Relaxed structures: Ge2SiN4

One point defect at a time was put into Ge2SiN4: N vacancy; Li interstitial. The perfect cell has 28 atoms. Its lattice was held, and the atoms relaxed.

A neutral N vacancy in Ge2SiN4 (I-42d), 28-atom cell, spin-polarized, relaxed in PBEsol (Quantum ESPRESSO):
27
Lattice="0 0 -6.6173 0 6.7339 0 6.7339 0 0" pbc="T T T"
N 1.928 6.596 -5.99
N 4.801 0.148 -5.943
Ge 5.829 1.675 -5.769
Ge 0.925 5.064 -5.803
N 4.782 3.201 -5.607
N 1.951 3.537 -5.614
Si 3.352 6.724 -4.984
N 0.194 1.398 -4.278
N 6.575 5.295 -4.298
Ge 1.695 2.468 -4.122
Ge 5.027 4.269 -4.122
N 3.525 5.32 -3.97
N 3.168 1.364 -3.914
Si 0.017 6.708 -3.316
N 5.321 3.199 -2.65
N 1.445 3.483 -2.614
Ge 4.284 1.686 -2.46
Ge 2.357 5.127 -2.507
N 5.358 0.158 -2.304
Si 0.003 3.367 -1.651
Ge 1.646 0.901 -0.953
N 3.24 1.926 -0.966
N 3.52 4.786 -1.024
Ge 5.035 5.822 -0.824
N 6.622 4.853 -0.72
N 0.15 1.993 -0.604
Si 3.363 3.369 -0.009

A neutral Li interstitial in Ge2SiN4 (I-42d), 28-atom cell, relaxed in PBEsol (Quantum ESPRESSO):
29
Lattice="0 0 -6.6173 0 6.7339 0 6.7339 0 0" pbc="T T T"
N 4.79 0.077 -5.969
N 1.898 6.645 -5.969
Ge 5.756 1.657 -5.82
Ge 0.933 5.065 -5.82
N 4.785 3.263 -5.663
N 1.904 3.459 -5.663
Si 3.344 6.728 -5.02
N 0.122 1.449 -4.309
N 6.567 5.274 -4.309
Ge 1.828 2.311 -4.185
Ge 4.861 4.412 -4.185
N 3.362 1.407 -4.018
Li 6.711 3.361 -3.962
N 3.327 5.316 -4.018
Si 6.711 6.728 -3.337
N 5.292 3.283 -2.68
N 1.397 3.44 -2.68
Ge 4.341 1.683 -2.472
Ge 2.348 5.039 -2.472
N 5.276 0.094 -2.368
N 1.413 6.629 -2.368
Si 6.711 3.361 -1.621
N 3.233 1.928 -1.012
N 3.456 4.795 -1.012
Ge 1.661 0.948 -0.867
Ge 5.028 5.775 -0.867
N 0.079 1.91 -0.702
N 6.61 4.813 -0.702
Si 3.344 3.361 -0.035
